Relaxed structures: ScSi2

The crystal structure of ScSi2 was changed from Cmcm to AlB2 type, fluorite or MoSi2 type. The composition was held, and the atoms and the lattice relaxed within each structure's symmetry.

ScSi2 (Cmcm), relaxed in LDA (GPAW):
{"group": "Cmcm", "cell": {"a": 3.71, "b": 14.114, "c": 3.626}, "sites": [["Sc", "4c", 0, 0.1011, 0.75], ["Si", "4c", 0, 0.2504, 0.25], ["Si", "4c", 0, 0.4452, 0.75]]}

ScSi2 (Cmcm), relaxed in r2SCAN-L (VASP):
{"group": "Cmcm", "cell": {"a": 3.724, "b": 14.851, "c": 3.661}, "sites": [["Sc", "4c", 0, 0.1039, 0.75], ["Si", "4c", 0, 0.2509, 0.25], ["Si", "4c", 0, 0.4506, 0.75]]}

ScSi2 (P6/mmm), unstable to distortion according to a learned potential, relaxed in r2SCAN (VASP):
{"group": "P6/mmm", "cell": {"a": 3.996, "c": 3.659}, "sites": [["Sc", "1a", 0, 0, 0], ["Si", "2d", "1/3", "2/3", 0.5]]}

ScSi2 (P6/mmm), unstable to distortion according to a learned potential, relaxed in LDA (GPAW):
{"group": "P6/mmm", "cell": {"a": 3.973, "c": 3.521}, "sites": [["Sc", "1a", 0, 0, 0], ["Si", "2d", "1/3", "2/3", 0.5]]}

ScSi2 (P6/mmm), unstable to distortion according to a learned potential, relaxed in r2SCAN-L (VASP):
{"group": "P6/mmm", "cell": {"a": 3.99, "c": 3.647}, "sites": [["Sc", "1a", 0, 0, 0], ["Si", "2d", "1/3", "2/3", 0.5]]}

ScSi2 (Fm-3m), unstable to distortion according to a learned potential, relaxed in r2SCAN (VASP):
{"group": "Fm-3m", "cell": {"a": 6.225}, "sites": [["Sc", "4a", 0, 0, 0], ["Si", "8c", 0.25, 0.25, 0.25]]}

ScSi2 (Fm-3m), unstable to distortion according to a learned potential, relaxed in PBEsol (VASP):
{"group": "Fm-3m", "cell": {"a": 6.154}, "sites": [["Sc", "4a", 0, 0, 0], ["Si", "8c", 0.25, 0.25, 0.25]]}

ScSi2 (Fm-3m), unstable to distortion according to a learned potential, relaxed in LDA (GPAW):
{"group": "Fm-3m", "cell": {"a": 6.096}, "sites": [["Sc", "4a", 0, 0, 0], ["Si", "8c", 0.25, 0.25, 0.25]]}

ScSi2 (Fm-3m), unstable to distortion according to a learned potential, relaxed in r2SCAN-L (VASP):
{"group": "Fm-3m", "cell": {"a": 6.219}, "sites": [["Sc", "4a", 0, 0, 0], ["Si", "8c", 0.25, 0.25, 0.25]]}

ScSi2 (I4/mmm), relaxed in r2SCAN (VASP):
{"group": "I4/mmm", "cell": {"a": 3.297, "c": 9.256}, "sites": [["Sc", "2a", 0, 0, 0], ["Si", "4e", 0, 0, 0.3022]]}

ScSi2 (I4/mmm), relaxed in PBEsol (VASP):
{"group": "I4/mmm", "cell": {"a": 3.27, "c": 9.175}, "sites": [["Sc", "2a", 0, 0, 0], ["Si", "4e", 0, 0, 0.3048]]}

ScSi2 (I4/mmm), relaxed in LDA (GPAW):
{"group": "I4/mmm", "cell": {"a": 3.246, "c": 9.088}, "sites": [["Sc", "2a", 0, 0, 0], ["Si", "4e", 0, 0, 0.3055]]}

ScSi2 (I4/mmm), relaxed in r2SCAN-L (VASP):
{"group": "I4/mmm", "cell": {"a": 3.3, "c": 9.222}, "sites": [["Sc", "2a", 0, 0, 0], ["Si", "4e", 0, 0, 0.3022]]}
